Trigonal Ti5Fe4Sb4 from first principles

The starting structure is Materials Project mp-1217260.

Method
VASP relaxed the atoms and the lattice in PBE, with PBE PAW potentials (Ti_pv, Fe_pv, Sb), a 520 eV cutoff, Gaussian smearing of 0.1 eV and 7×7×7 k-points along the computed cell's own vectors. The spins are collinear and spin–orbit coupling is left out, so no moment has an orbital part. An atom's moment is the part within a sphere round it, so the atoms' moments needn't add up to the cell's. In a test, a search of spin orders like the one below ended with antiparallel spins for three in four known antiferromagnets, and with parallel ones for seven in eight ferromagnets.

Computing times, on virtual CPUs of a shared server
Method | k-points | Work | Runs | Total CPU time
PBE (VASP) | 7×7×7 | 1 cell of 13 atoms, relaxed | 7 | 24 h
A total includes any relaxation, mostly from another method's geometry, and further runs for band edges, spin states, other properties or references, whose cells and meshes can differ.

The PBE formation energy is against the pure elements, each relaxed by the same method, and has no fitted corrections. In a test on known compounds, such values lay typically 0.05 eV per atom from measured enthalpies, and over 0.18 in one case of ten. It doesn't show whether the crystal is stable against other compounds.

Results
Net spin moment of the 13-atom cell: PBE gives 0.73 μB
Formation energy: PBE gives −0.375 eV/atom
Volume: PBE gives 16.74 Å³ per atom

In PBE the state given has antiparallel spins that don't cancel, and no gap or one of under 0.1 eV. Its spins started with sizes of 3 μB on Fe. The crystal was first relaxed from a start with parallel spins, and two other patterns of signs were then tried at that geometry. The first state is the one given. The nearest other had antiparallel spins that cancel, and lay within 1 meV per atom of Fe of it, above or below. So small a difference leaves the true order open. The relaxation kept the symmetry of the atoms and their starting spins. Any distortions of under 0.02 Å were then averaged out.

Structure
The crystal is trigonal (R3m). Its 13-atom cell in fractional coordinates:
a, b, c = 4.273, 4.273, 13.983 Å; α, β, γ = 90°, 98.79°, 120°
Ti 0.8749 0.4375 0.3124
Ti 0.3856 0.6928 0.0784
Ti 0.8649 0.9324 0.7973
Ti 0.3677 0.1838 0.5515
Ti 0.2493 0.6247 0.874
Fe 0.9968 0.4984 0.4953
Fe 0.4981 0.749 0.2471
Fe 0.9983 0.9992 0.9975
Fe 0.5065 0.2532 0.7597
Sb 0.6396 0.3198 0.9594
Sb 0.1163 0.5582 0.6745
Sb 0.6227 0.8114 0.4341
Sb 0.1292 0.0646 0.1939

Spin moments in μB, in the same order of atoms:
PBE: −0.04 0.00 0.25 −0.03 0.48 0.18 0.09 −0.05 −0.27 0.00 0.00 0.00 0.00